Relaxed structures: NiTa2O6

In NiTa2O6, one Ni atom in 4 was replaced by V, Mo or Cd. All runs used one cell of 36 atoms, in which the atoms and the lattice relaxed.

V substituting for Ni in NiTa2O6 (P42/mnm), 1 in 4, spin-polarized, relaxed in r2SCAN:
{"group": "Immm", "cell": {"a": 6.702, "b": 6.704, "c": 18.178}, "sites": [["Ni", "2c", 0, 0, 0.5], ["Ni", "4j", 0, 0.5, 0.2499], ["O", "4e", 0.1894, 0.5, 0.5], ["O", "4f", 0.1903, 0.5, 0], ["O", "8l", 0, 0.1907, 0.2504], ["O", "8l", 0, 0.2029, 0.4133], ["O", "8l", 0, 0.2035, 0.0875], ["O", "8m", 0.2029, 0.5, 0.1632], ["O", "8m", 0.203, 0.5, 0.3369], ["Ta", "4i", 0, 0, 0.1664], ["Ta", "4i", 0, 0, 0.3348], ["Ta", "4j", 0, 0.5, 0.0846], ["Ta", "4j", 0, 0.5, 0.415], ["V", "2a", 0, 0, 0]]}

V substituting for Ni in NiTa2O6 (P42/mnm), 1 in 4, spin-polarized, relaxed in PBEsol:
{"group": "Immm", "cell": {"a": 6.694, "b": 6.699, "c": 17.972}, "sites": [["Ni", "2c", 0, 0, 0.5], ["Ni", "4j", 0, 0.5, 0.2497], ["O", "4e", 0.1954, 0.5, 0.5], ["O", "4f", 0.1923, 0.5, 0], ["O", "8l", 0, 0.1927, 0.2501], ["O", "8l", 0, 0.2, 0.0837], ["O", "8l", 0, 0.2042, 0.4142], ["O", "8m", 0.203, 0.5, 0.1636], ["O", "8m", 0.2042, 0.5, 0.3366], ["Ta", "4i", 0, 0, 0.168], ["Ta", "4i", 0, 0, 0.3355], ["Ta", "4j", 0, 0.5, 0.0843], ["Ta", "4j", 0, 0.5, 0.4138], ["V", "2a", 0, 0, 0]]}

V substituting for Ni in NiTa2O6 (P42/mnm), 1 in 4, spin-polarized, relaxed in r2SCAN+rVV10:
{"group": "Immm", "cell": {"a": 6.68, "b": 6.682, "c": 18.15}, "sites": [["Ni", "2c", 0, 0, 0.5], ["Ni", "4j", 0, 0.5, 0.2499], ["O", "4e", 0.1901, 0.5, 0.5], ["O", "4f", 0.1911, 0.5, 0], ["O", "8l", 0, 0.1915, 0.2504], ["O", "8l", 0, 0.2027, 0.4135], ["O", "8l", 0, 0.2033, 0.0872], ["O", "8m", 0.2027, 0.5, 0.1634], ["O", "8m", 0.2028, 0.5, 0.3367], ["Ta", "4i", 0, 0, 0.1665], ["Ta", "4i", 0, 0, 0.3348], ["Ta", "4j", 0, 0.5, 0.0846], ["Ta", "4j", 0, 0.5, 0.4151], ["V", "2a", 0, 0, 0]]}

Mo substituting for Ni in NiTa2O6 (P42/mnm), 1 in 4, spin-polarized, relaxed in r2SCAN:
{"group": "Immm", "cell": {"a": 6.715, "b": 6.727, "c": 18.231}, "sites": [["Mo", "2a", 0, 0, 0], ["Ni", "2c", 0, 0, 0.5], ["Ni", "4j", 0, 0.5, 0.2491], ["O", "4e", 0.1878, 0.5, 0.5], ["O", "4f", 0.1905, 0.5, 0], ["O", "8l", 0, 0.192, 0.2511], ["O", "8l", 0, 0.203, 0.0876], ["O", "8l", 0, 0.2047, 0.4132], ["O", "8m", 0.2036, 0.5, 0.1626], ["O", "8m", 0.2049, 0.5, 0.3375], ["Ta", "4i", 0, 0, 0.1709], ["Ta", "4i", 0, 0, 0.3363], ["Ta", "4j", 0, 0.5, 0.084], ["Ta", "4j", 0, 0.5, 0.4131]]}

Mo substituting for Ni in NiTa2O6 (P42/mnm), 1 in 4, spin-polarized, relaxed in PBEsol:
{"group": "Immm", "cell": {"a": 6.723, "b": 6.744, "c": 17.997}, "sites": [["Mo", "2a", 0, 0, 0], ["Ni", "2c", 0, 0, 0.5], ["Ni", "4j", 0, 0.5, 0.2495], ["O", "4e", 0.1907, 0.5, 0.5], ["O", "4f", 0.1907, 0.5, 0], ["O", "8l", 0, 0.1921, 0.2513], ["O", "8l", 0, 0.203, 0.0864], ["O", "8l", 0, 0.2053, 0.4144], ["O", "8m", 0.2037, 0.5, 0.1637], ["O", "8m", 0.2051, 0.5, 0.3366], ["Ta", "4i", 0, 0, 0.1706], ["Ta", "4i", 0, 0, 0.3373], ["Ta", "4j", 0, 0.5, 0.0847], ["Ta", "4j", 0, 0.5, 0.4126]]}

Mo substituting for Ni in NiTa2O6 (P42/mnm), 1 in 4, spin-polarized, relaxed in r2SCAN+rVV10:
{"group": "Immm", "cell": {"a": 6.694, "b": 6.703, "c": 18.205}, "sites": [["Mo", "2a", 0, 0, 0], ["Ni", "2c", 0, 0, 0.5], ["Ni", "4j", 0, 0.5, 0.2492], ["O", "4e", 0.1883, 0.5, 0.5], ["O", "4f", 0.1914, 0.5, 0], ["O", "8l", 0, 0.1931, 0.2512], ["O", "8l", 0, 0.2029, 0.0876], ["O", "8l", 0, 0.2045, 0.4136], ["O", "8m", 0.2033, 0.5, 0.1629], ["O", "8m", 0.2047, 0.5, 0.3372], ["Ta", "4i", 0, 0, 0.1711], ["Ta", "4i", 0, 0, 0.3362], ["Ta", "4j", 0, 0.5, 0.084], ["Ta", "4j", 0, 0.5, 0.4132]]}

Cd substituting for Ni in NiTa2O6 (P42/mnm), 1 in 4, spin-polarized, relaxed in r2SCAN:
{"group": "Immm", "cell": {"a": 6.731, "b": 6.738, "c": 18.368}, "sites": [["Cd", "2a", 0, 0, 0], ["Ni", "2c", 0, 0, 0.5], ["Ni", "4j", 0, 0.5, 0.2501], ["O", "4g", 0, 0.3191, 0], ["O", "4h", 0, 0.313, 0.5], ["O", "8l", 0, 0.2948, 0.3366], ["O", "8l", 0, 0.2971, 0.1629], ["O", "8m", 0.1904, 0, 0.2529], ["O", "8m", 0.2032, 0, 0.4141], ["O", "8m", 0.2103, 0, 0.0964], ["Ta", "4i", 0, 0, 0.1708], ["Ta", "4i", 0, 0, 0.3369], ["Ta", "4j", 0, 0.5, 0.0856], ["Ta", "4j", 0, 0.5, 0.4143]]}

Cd substituting for Ni in NiTa2O6 (P42/mnm), 1 in 4, spin-polarized, relaxed in PBEsol:
{"group": "Immm", "cell": {"a": 6.731, "b": 6.737, "c": 18.215}, "sites": [["Cd", "2a", 0, 0, 0], ["Ni", "2c", 0, 0, 0.5], ["Ni", "4j", 0, 0.5, 0.2501], ["O", "4g", 0, 0.3183, 0], ["O", "4h", 0, 0.3119, 0.5], ["O", "8l", 0, 0.2948, 0.3358], ["O", "8l", 0, 0.2972, 0.1638], ["O", "8m", 0.1922, 0, 0.2533], ["O", "8m", 0.2033, 0, 0.4151], ["O", "8m", 0.2104, 0, 0.0965], ["Ta", "4i", 0, 0, 0.1713], ["Ta", "4i", 0, 0, 0.3376], ["Ta", "4j", 0, 0.5, 0.0859], ["Ta", "4j", 0, 0.5, 0.414]]}

Cd substituting for Ni in NiTa2O6 (P42/mnm), 1 in 4, spin-polarized, relaxed in r2SCAN+rVV10:
{"group": "Immm", "cell": {"a": 6.709, "b": 6.716, "c": 18.341}, "sites": [["Cd", "2a", 0, 0, 0], ["Ni", "2c", 0, 0, 0.5], ["Ni", "4j", 0, 0.5, 0.2502], ["O", "4g", 0, 0.3186, 0], ["O", "4h", 0, 0.3121, 0.5], ["O", "8l", 0, 0.295, 0.3363], ["O", "8l", 0, 0.2973, 0.1632], ["O", "8m", 0.1913, 0, 0.2529], ["O", "8m", 0.203, 0, 0.4143], ["O", "8m", 0.2101, 0, 0.0962], ["Ta", "4i", 0, 0, 0.171], ["Ta", "4i", 0, 0, 0.3369], ["Ta", "4j", 0, 0.5, 0.0856], ["Ta", "4j", 0, 0.5, 0.4144]]}
